PtNiO4 (C2/m)

The starting structure is that of NiO2 (C2/m), with half of the Ni replaced by Pt in one ordered arrangement.

How was it computed?
We optimised the atoms and lattice with plane-wave PBE+D3(BJ) in VASP, keeping the symmetry.

Computing times, on virtual CPUs of a shared server
Method | k-points | One run
PBE+D3(BJ) (VASP) | 12×12×7 | 5.9 min on 1 CPU
One run is the wall time to compute the 6-atom cell from scratch, at fixed geometry with those k-points, plus any analysis of its bands, orbitals and charges, which differs between methods.

The properties listed below are for a state with no moment on Ni. Spin-orbit coupling is left out of the properties listed below, though the crystal holds Pt.

Where are the atoms?
The crystal is monoclinic (C2/m). Its primitive cell in POSCAR format:
PtNiO4
1.0
2.996 0.0054 -0.0013
1.4901 4.4493 0.1248
0.0004 0.964 5.077
O Ni Pt
4 1 1
Direct
0.8935 0.213 0.6126
0.6107 0.7786 0.8565
0.3893 0.2214 0.1435
0.1065 0.787 0.3874
0.5 0 0.5
0 0 0

What does the calculation predict?
Property | PBE+D3(BJ)
Band gap (eV) | 0.39
Formation energy (eV/atom) | −0.559
Volume per atom (Å³) | 11.21

In PBE+D3(BJ) the gap is indirect; the valence edge is mainly Pt d and O p; the conduction edge is mainly Ni d and O p.